Relaxed structures: Hf3ZrS8

Sheets with different numbers of (0001) layers were taken from layered Hf3ZrS8, stacked as in the bulk. Each sheet stands free in vacuum, and its atoms and in-plane lattice relaxed.

Hf3ZrS8 (P-3m1), relaxed in PBE+D3(BJ) (VASP):
{"group": "P-3m1", "cell": {"a": 7.216, "c": 5.745}, "sites": [["Hf", "3e", 0, 0.5, 0], ["S", "2d", "1/3", "2/3", 0.7475], ["S", "6i", 0.168, 0.3359, 0.2536], ["Zr", "1a", 0, 0, 0]]}

A sheet of Hf3ZrS8 (P-3m1), 1 layer, relaxed in PBE+D3(BJ) (VASP):
12
Lattice="7.2456 0 0 -3.6228 6.2749 0 0 0 15.914" pbc="T T F"
S 1.826 1.054 6.503
S 5.42 1.054 6.503
S 0 4.183 6.508
S 3.623 4.167 6.503
Zr 0 0 7.957
Hf 3.623 0 7.957
Hf -1.811 3.137 7.957
Hf 1.811 3.137 7.957
S 0 2.108 9.411
S 3.623 2.092 9.406
S -1.797 5.221 9.411
S 1.797 5.221 9.411

A sheet of Hf3ZrS8 (P-3m1), 2 layers, relaxed in PBE+D3(BJ) (VASP):
24
Lattice="7.234 0 0 -3.617 6.2648 0 0 0 21.6585" pbc="T T F"
S 1.821 1.052 6.487
S 5.413 1.052 6.487
S 0 4.177 6.491
S 3.617 4.162 6.487
Zr 0 0 7.95
Hf 3.617 0.001 7.941
Hf -1.809 3.132 7.941
Hf 1.809 3.132 7.941
S 0 2.106 9.397
S 3.617 2.088 9.39
S -1.793 5.212 9.397
S 1.793 5.212 9.397
S 1.824 1.053 12.261
S 5.41 1.053 12.261
S 0 4.177 12.269
S 3.617 4.159 12.261
Zr 0 0 13.709
Hf 3.617 -0.001 13.717
Hf -1.808 3.133 13.717
Hf 1.808 3.133 13.717
S 0 2.103 15.171
S 3.617 2.088 15.167
S -1.796 5.213 15.171
S 1.796 5.213 15.171
